Relaxed structures: LiCa2Mg

Biaxial strain was applied to LiCa2Mg in the (001) plane. Positive strain is tensile. The atoms and the rest of the lattice relaxed, so that the only stress is the imposed one.

LiCa2Mg (Fm-3m), -0.5% biaxial strain in the (001) plane, relaxed in PBE (VASP):
{"group": "I4/mmm", "cell": {"a": 5.595, "c": 8.007}, "sites": [["Ca", "4d", 0, 0.5, 0.25], ["Li", "2b", 0, 0, 0.5], ["Mg", "2a", 0, 0, 0]]}

LiCa2Mg (Fm-3m), -1% biaxial strain in the (001) plane, relaxed in PBE (VASP):
{"group": "I4/mmm", "cell": {"a": 5.567, "c": 8.069}, "sites": [["Ca", "4d", 0, 0.5, 0.25], ["Li", "2b", 0, 0, 0.5], ["Mg", "2a", 0, 0, 0]]}

LiCa2Mg (Fm-3m), -1.5% biaxial strain in the (001) plane, relaxed in PBE (VASP):
{"group": "I4/mmm", "cell": {"a": 5.539, "c": 8.134}, "sites": [["Ca", "4d", 0, 0.5, 0.25], ["Li", "2b", 0, 0, 0.5], ["Mg", "2a", 0, 0, 0]]}

LiCa2Mg (Fm-3m), -1.5% biaxial strain in the (001) plane, other dimensions held, relaxed in PBE (VASP):
{"group": "I4/mmm", "cell": {"a": 5.539, "c": 7.952}, "sites": [["Ca", "4d", 0, 0.5, 0.25], ["Li", "2b", 0, 0, 0.5], ["Mg", "2a", 0, 0, 0]]}
